Cubic GdCoPd12 from first principles

The starting structure is that of LaCoCu12 (Fm-3c), with La replaced by Gd, and Cu replaced by Pd.

VASP relaxed the atoms and the lattice in PBE+U, with PBE PAW potentials (Co, Pd, Gd), a 520 eV cutoff, Gaussian smearing of 0.1 eV, U = 6 eV on Gd f and 4×4×4 k-points along the computed cell's own vectors. The spins are collinear and spin–orbit coupling is left out, so no moment has an orbital part. An atom's moment is the part within a sphere round it, so the atoms' moments needn't add up to the cell's. In a test, such moments on V to Ni lay typically 0.2 to 0.4 μB from measured ordered moments. In a test, a search of spin orders like the one below ended with antiparallel spins for three in four known antiferromagnets, and with parallel ones for seven in eight ferromagnets.

Computing times, on virtual CPUs of a shared Intel Xeon server
Method | k-points | Work | Runs | Total CPU time
PBE+U (VASP) | 4×4×4 | 1 cell of 28 atoms, relaxed | 4 | 4.6 h
A total includes any relaxation, mostly from another method's geometry, and further runs for band edges, spin states, other properties or references, whose cells and meshes can differ.

The PBE+U formation energy is against the pure elements, each relaxed by the same method, and has no fitted corrections. In a test on known compounds, such values lay typically 0.05 eV per atom from measured enthalpies, and over 0.18 in one case of ten. It doesn't show whether the crystal is stable against other compounds.

Property | Method and value
Net spin moment of the 28-atom cell | PBE+U gives 4.84 μB
Formation energy | PBE+U gives −0.107 eV/atom
Volume | PBE+U gives 17.07 Å³ per atom

In PBE+U the state given has antiparallel spins that don't cancel, and no gap or one of under 0.1 eV. Its spins started with sizes of 2.5 μB on Co and 7 μB on Gd. The crystal was first relaxed from a start with the spin of Gd opposed to those of the 3d metals, and two other patterns of signs were then tried at that geometry. The first state is the one given. The nearest other had parallel spins, with a net moment of 23.32 μB for this cell, and lay 11 meV per atom of Co or Gd above it. An order that wasn't tried may lie lower. The relaxation kept the symmetry of the atoms and their starting spins. Any distortions of under 0.02 Å were then averaged out.

The crystal is cubic (Fm-3c). Its 28-atom cell in extended XYZ format, in Å:
28
Lattice="0 6.2053 6.2053 6.2053 0 6.2053 6.2053 6.2053 0" pbc="T T T"
Co 6.205 6.205 6.205
Co 0 0 0
Pd 7.661 6.205 3.996
Pd 4.749 6.205 3.996
Pd 7.661 6.205 8.414
Pd 6.205 7.661 2.209
Pd 6.205 4.749 2.209
Pd 2.209 6.205 4.749
Pd 10.202 6.205 7.661
Pd 7.661 2.209 6.205
Pd 7.661 10.202 6.205
Pd 8.414 7.661 6.205
Pd 6.205 8.414 7.661
Pd 6.205 8.414 4.749
Pd 3.996 4.749 6.205
Pd 3.996 7.661 6.205
Pd 6.205 3.996 4.749
Pd 8.414 4.749 6.205
Pd 6.205 3.996 7.661
Pd 2.209 6.205 7.661
Pd 6.205 7.661 10.202
Pd 4.749 2.209 6.205
Pd 4.749 10.202 6.205
Pd 6.205 4.749 10.202
Pd 10.202 6.205 4.749
Pd 4.749 6.205 8.414
Gd 3.103 3.103 3.103
Gd 9.308 9.308 9.308

Spin moments in μB, in the same order of atoms:
PBE+U: −2.13 −2.13 −0.22 −0.22 −0.22 −0.22 −0.22 −0.22 −0.22 −0.22 −0.22 −0.22 −0.22 −0.22 −0.22 −0.22 −0.22 −0.22 −0.22 −0.22 −0.22 −0.22 −0.22 −0.22 −0.22 −0.22 6.92 6.92